Trigonal BiNi8CuSn2 from first principles

This crystal was built from PdNi8CuSn2 (P3m1; itself made from Ni3Sn by substitution) by replacing Pd by Ag, then replacing Ag by Bi.

How was it computed?
We optimised the atoms and lattice with plane-wave r2SCAN in our DFT code, keeping the symmetry. We then ran the hybrid HSE06 (our DFT code) on the result. For comparison we relaxed it with PBEsol (our DFT code).

Computing times, on virtual CPUs of a shared AMD EPYC server
Method | k-points | One run
r2SCAN (our DFT code) | 9×9×3 | 1.7 min on 1 CPU
r2SCAN (VASP) | 9×9×3 | not given
PBEsol (our DFT code) | 9×9×3 | 68 s on 1 CPU
SCAN+rVV10 (VASP) | 9×9×3 | not given
r2SCAN+rVV10 (our DFT code) | 9×9×3 | 60 s on 1 CPU
HSE06 (our DFT code) | 9×9×3 | 97 s on 8 CPUs
One run is the wall time to compute the 12-atom cell from scratch, at fixed geometry with those k-points, plus any analysis of its bands, orbitals and charges, which differs between methods.

A machine-learned potential finds that this structure, once disturbed, distorts and gains at least 39 meV per atom. The properties listed below are for a state with no moment on Ni. HSE06 tends to make a metal's bands too wide and its moments too large, so a GGA is often nearer to measurement. The density of states is a broadened average over interpolated bands, and can be 20% or more from the value at the Fermi level itself.

Where are the atoms?
Trigonal, P3m1 (No. 156), with a = 4.192 Å, c = 10.309 Å
Ni 1b (1/3, 2/3, 0.8339), 1a (0, 0, 0.7543), 1a (0, 0, 0.5099), 1b (1/3, 2/3, 0.5884), 1c (2/3, 1/3, 0.4177), 1c (2/3, 1/3, 0.1555), 1a (0, 0, 0.2497), 1b (1/3, 2/3, 0.0798)
Cu 1c (2/3, 1/3, 0.9106)
Bi 1b (1/3, 2/3, 0.3335)
Sn 1a (0, 0, 0.0035), 1c (2/3, 1/3, 0.6630)

What is known of its stability?
At 0 K, the machine-learned potential PET-OMat-S finds almost no stiffness against one strain. In r2SCAN it is unstable against its elements.

What does the calculation predict?
Property | Method and value
Formation energy (eV/atom) | r2SCAN gives 0.057, PBEsol gives −0.026
Volume per atom (Å³) | r2SCAN gives 13.08, PBEsol gives 12.93
Density of states within 0.4 eV of E_F (states/eV per atom) | r2SCAN gives 0.71, HSE06 gives 0.43, PBEsol gives 0.76

It has no band gap in r2SCAN, and the states at the Fermi level are mainly Ni d. It has none in HSE06 either.